Relaxed structures: ZnGe2SnTe5

In ZnGe2SnTe5, every Zn atom was replaced by Mg, Cu or Cd. Each began in the structure of ZnGe2SnTe5, and the atoms and the lattice relaxed within its symmetry.

CdGe2SnTe5 (P3m1), held on the lattice of ZnGe2SnTe5, relaxed in rev-vdW-DF2 (VASP):
{"group": "P3m1", "cell": {"a": 4.226, "c": 16.203}, "sites": [["Cd", "1a", 0, 0, 0.3251], ["Ge", "1b", "1/3", "2/3", 0.8974], ["Ge", "1c", "2/3", "1/3", 0.1077], ["Sn", "1a", 0, 0, 0.6704], ["Te", "1a", 0, 0, 0.005], ["Te", "1b", "1/3", "2/3", 0.2092], ["Te", "1b", "1/3", "2/3", 0.5666], ["Te", "1c", "2/3", "1/3", 0.4191], ["Te", "1c", "2/3", "1/3", 0.7996]]}
